Crystal record: Fe2Al3Sn (Fd-3m)

Fe2Al3Sn was built from Fe2Al3Si (Fd-3m) by replacing Si by Sn.

We optimised the atoms and lattice with plane-wave r2SCAN in our DFT code, keeping the symmetry. For comparison we relaxed it with the hybrid HSE06 (our DFT code), PBEsol (our DFT code) and the machine-learned potential SevenNet-l3i5.

Computing times, on virtual CPUs of a shared AMD EPYC server
Method | k-points | One run
r2SCAN (our DFT code) | 6×6×6 | 88 s on 1 CPU
r2SCAN (VASP) | 6×6×6 | not given
PBEsol (our DFT code) | 6×6×6 | 56 s on 1 CPU
r2SCAN (our DFT code, second run) | 6×6×6 | 2.3 min on 6 CPUs
HSE06 (our DFT code) | 6×6×6 | 65 s on 16 CPUs
HISS (our DFT code) | 6×6×6 | 64 s on 16 CPUs
SevenNet-l3i5 | n/a | under 1 s on 1 CPU
One run is the wall time to compute the 24-atom cell from scratch, at fixed geometry with those k-points, plus any analysis of its bands, orbitals and charges, which differs between methods.

The properties listed below are for a state with no moment on Fe. HSE06 tends to make a metal's bands too wide and its moments too large, so a GGA is often nearer to measurement. The density of states is a broadened average over interpolated bands, and can be 20% or more from the value at the Fermi level itself.

The crystal is cubic, Fd-3m (No. 227, origin choice 1), with a = 11.205 Å. Its sites are Al 48f (0, 0, 0.3076); Sn 16c (0.1250, 0.1250, 0.1250); Fe 32e (0.1495, 0.1495, 0.3505).

Property | r2SCAN | HSE06 | PBEsol | SevenNet-l3i5
Formation energy (eV/atom) | 0.133 | 0.391 | −0.111 | −0.135
Volume per atom (Å³) | 14.66 | 14.44 | 14.58 | 15.18
Bulk modulus (GPa) | n/a | n/a | 137 | 104
Density of states within 0.4 eV of E_F (states/eV per atom) | 0.66 | 0.42 | 0.71 | n/a
Shear modulus (GPa) | n/a | n/a | 46 | 44
Debye temperature from elasticity (K) | n/a | n/a | 382 | 376
Highest phonon at Γ (cm⁻¹) | n/a | n/a | 377 | 345

It has no band gap in r2SCAN, and the states at the Fermi level are mainly Fe d. It has none in HSE06 or HISS either.

At 0 K, PBEsol finds no imaginary vibration at the zone centre, though SevenNet-l3i5 finds it unstable, with imaginary vibration at the zone centre (down to 25i cm⁻¹). In r2SCAN it is unstable against its elements.